Relaxed structures: Si6C5Ge

Biaxial strain was applied to Si6C5Ge in the (001) plane. Positive strain is tensile. Indices refer to the conventional cell of the ordered crystal (Cm). The atoms and the rest of the lattice relaxed, so that the only stress is the imposed one.

Si6C5Ge (Cm), relaxed in PBE (VASP):
{"group": "Cm", "cell": {"a": 17.035, "b": 3.165, "c": 5.309, "beta": 90.17}, "sites": [["C", "2a", 0.0609, 0.5, 0.6212], ["C", "2a", 0.1187, 0, 0.1199], ["C", "2a", 0.222, 0, 0.6212], ["C", "2a", 0.2696, 0.5, 0.1246], ["C", "2a", 0.3818, 0.5, 0.628], ["Ge", "2a", 0.4492, 0, 0.1366], ["Si", "2a", 0.0732, 0.5, 0.981], ["Si", "2a", 0.1138, 0, 0.4902], ["Si", "2a", 0.2215, 0, 0.9947], ["Si", "2a", 0.2755, 0.5, 0.4928], ["Si", "2a", 0.3685, 0.5, 0.9775], ["Si", "2a", 0.4439, 0, 0.5624]]}

Si6C5Ge (Cm), -0.5% biaxial strain in the (001) plane, relaxed in PBE (VASP):
{"group": "Cm", "cell": {"a": 16.947, "b": 3.149, "c": 5.317, "beta": 90.19}, "sites": [["C", "2a", 0.1178, 0, 0.3718], ["C", "2a", 0.2302, 0, 0.8749], ["C", "2a", 0.2779, 0.5, 0.3785], ["C", "2a", 0.3812, 0.5, 0.8798], ["C", "2a", 0.439, 0, 0.3785], ["Ge", "2a", 0.0506, 0.5, 0.8625], ["Si", "2a", 0.0558, 0.5, 0.438], ["Si", "2a", 0.1313, 0, 0.0234], ["Si", "2a", 0.2243, 0, 0.5075], ["Si", "2a", 0.2783, 0.5, 0.0055], ["Si", "2a", 0.3862, 0.5, 0.5102], ["Si", "2a", 0.4266, 0, 0.0195]]}

Si6C5Ge (Cm), +0.5% biaxial strain in the (001) plane, relaxed in PBE (VASP):
{"group": "Cm", "cell": {"a": 17.117, "b": 3.181, "c": 5.301, "beta": 90.16}, "sites": [["C", "2a", 0.1182, 0, 0.3721], ["C", "2a", 0.2302, 0, 0.8759], ["C", "2a", 0.2778, 0.5, 0.3791], ["C", "2a", 0.381, 0.5, 0.8805], ["C", "2a", 0.4387, 0, 0.379], ["Ge", "2a", 0.0507, 0.5, 0.8642], ["Si", "2a", 0.0561, 0.5, 0.4373], ["Si", "2a", 0.1313, 0, 0.0217], ["Si", "2a", 0.2244, 0, 0.507], ["Si", "2a", 0.2784, 0.5, 0.0052], ["Si", "2a", 0.386, 0.5, 0.5095], ["Si", "2a", 0.4265, 0, 0.0186]]}

Si6C5Ge (Cm), +1% biaxial strain in the (001) plane, relaxed in PBE (VASP):
{"group": "Cm", "cell": {"a": 17.202, "b": 3.196, "c": 5.294, "beta": 90.15}, "sites": [["C", "2a", 0.1183, 0, 0.3722], ["C", "2a", 0.2302, 0, 0.8764], ["C", "2a", 0.2778, 0.5, 0.3793], ["C", "2a", 0.3809, 0.5, 0.8807], ["C", "2a", 0.4384, 0, 0.3792], ["Ge", "2a", 0.0506, 0.5, 0.8651], ["Si", "2a", 0.0563, 0.5, 0.4369], ["Si", "2a", 0.1312, 0, 0.0209], ["Si", "2a", 0.2243, 0, 0.5068], ["Si", "2a", 0.2784, 0.5, 0.0051], ["Si", "2a", 0.3858, 0.5, 0.5092], ["Si", "2a", 0.4264, 0, 0.0182]]}

Si6C5Ge (Cm), +1% biaxial strain in the (001) plane, other dimensions held, relaxed in PBE (VASP):
{"group": "Cm", "cell": {"a": 17.202, "b": 3.196, "c": 5.307, "beta": 90.22}, "sites": [["C", "2a", 0.1183, 0, 0.372], ["C", "2a", 0.2302, 0, 0.8763], ["C", "2a", 0.2778, 0.5, 0.3792], ["C", "2a", 0.3809, 0.5, 0.8807], ["C", "2a", 0.4385, 0, 0.379], ["Ge", "2a", 0.0507, 0.5, 0.8649], ["Si", "2a", 0.0563, 0.5, 0.4374], ["Si", "2a", 0.1312, 0, 0.0212], ["Si", "2a", 0.2244, 0, 0.5068], ["Si", "2a", 0.2784, 0.5, 0.005], ["Si", "2a", 0.3858, 0.5, 0.5092], ["Si", "2a", 0.4265, 0, 0.0183]]}
